Relaxed structures: VRuMo2O10

One point defect at a time was put into VRuMo2O10: O vacancy (next to 2 Ru); B interstitial. The perfect cell has 28 atoms. Its lattice was held, and the atoms relaxed.

VRuMo2O10 (P4), spin-polarized, relaxed in PBEsol:
{"group": "P4", "cell": {"a": 6.798, "c": 3.792}, "sites": [["Mo", "2c", 0, 0.5, 0.5066], ["O", "1a", 0, 0, 0.2491], ["O", "1b", 0.5, 0.5, 0.7347], ["O", "4d", 0.0336, 0.7223, 0.7486], ["O", "4d", 0.2099, 0.468, 0.2379], ["Ru", "1b", 0.5, 0.5, 0.2348], ["V", "1a", 0, 0, 0.822]]}

A neutral O vacancy (next to 2 Ru) in VRuMo2O10 (P4), 28-atom cell, spin-polarized, relaxed in PBEsol:
{"group": "I4", "cell": {"a": 9.614, "c": 7.584}, "sites": [["Mo", "8c", 0.2477, 0.7512, 0.752], ["O", "2a", 0, 0, 0.864], ["O", "4b", 0, 0.5, 0.1246], ["O", "8c", 0.1229, 0.6552, 0.8765], ["O", "8c", 0.1276, 0.1559, 0.1311], ["O", "8c", 0.1287, 0.6481, 0.373], ["O", "8c", 0.1337, 0.1553, 0.6098], ["Ru", "2a", 0, 0, 0.1086], ["Ru", "2a", 0, 0, 0.6201], ["V", "4b", 0, 0.5, 0.4107]]}

A neutral O vacancy (next to 2 Ru) in VRuMo2O10 (P4), 28-atom cell, spin-polarized, relaxed in r2SCAN (doubtful):
{"group": "I4", "cell": {"a": 9.588, "c": 7.552}, "sites": [["Mo", "8c", 0.2472, 0.2491, 0.7501], ["O", "2a", 0, 0, 0.6323], ["O", "4b", 0, 0.5, 0.3759], ["O", "8c", 0.113, 0.3278, 0.6233], ["O", "8c", 0.1139, 0.8294, 0.3666], ["O", "8c", 0.1201, 0.3372, 0.1283], ["O", "8c", 0.1225, 0.8318, 0.8912], ["Ru", "2a", 0, 0, 0.3919], ["Ru", "2a", 0, 0, 0.8717], ["V", "4b", 0, 0.5, 0.0909]]}

A neutral B interstitial in VRuMo2O10 (P4), 28-atom cell, spin-polarized, relaxed in PBEsol:
29
Lattice="0 0 7.5841 6.798 0 -3.7921 0 6.798 -3.7921" pbc="T T T"
O 5.221 6.634 -4.789
O 3.162 5.386 -3.332
Ru 3.379 3.41 -2.95
O 5.362 3.573 -2.862
O 6.751 6.736 -2.777
O 3.607 1.514 -2.609
Mo 3.525 0.203 -1.382
O 3.364 3.742 -1.06
V 6.551 6.764 -1.056
O 1.651 0.243 -0.992
O 0.282 4.844 -0.937
O 2.391 6.758 -0.938
O 4.77 6.479 -0.792
V 0.188 6.74 -0.745
B 3.537 6.284 -0.277
O 3.454 1.529 0.387
O 1.424 3.251 0.842
Ru 3.394 3.474 0.83
Mo 2.319 0.119 0.884
O 5.375 3.628 0.853
O 0.45 0.031 1.045
O 3.331 5.631 0.955
Mo 0.016 3.383 1.914
Mo 6.773 3.368 1.904
O 3.407 3.28 2.716
O 6.439 1.874 2.835
O 0.028 1.872 2.866
O 0.195 4.871 2.874
O 1.427 3.146 4.72

A neutral B interstitial in VRuMo2O10 (P4), 28-atom cell, spin-polarized, relaxed in r2SCAN (doubtful):
29
Lattice="0 0 7.5517 6.7799 0 -3.7759 0 6.7799 -3.7759" pbc="T T T"
O 5.128 6.35 -4.749
O 2.992 5.372 -3.194
Ru 3.393 3.409 -2.917
O 5.374 3.719 -2.869
O 6.744 6.7 -2.807
O 3.764 1.525 -2.613
Mo 3.556 0.213 -1.409
O 1.672 0.362 -1.02
O 3.351 3.696 -1.039
V 6.522 6.748 -0.976
O 6.539 1.901 -0.908
O 0.471 4.77 -0.919
O 4.703 6.41 -0.821
V 0.184 6.694 -0.703
B 3.47 6.321 -0.311
O 3.594 1.512 0.4
Mo 2.305 0.193 0.846
Ru 3.416 3.464 0.838
O 1.453 2.952 0.885
O 5.386 3.81 0.88
O 3.208 5.662 0.907
O 0.418 0.062 1.035
Mo 0.017 3.347 1.886
O 3.433 3.294 2.717
O 2.349 0.112 2.83
O 6.327 1.925 2.795
O 0.32 4.813 2.821
O 1.436 2.993 4.678
Mo 0.003 3.368 5.65
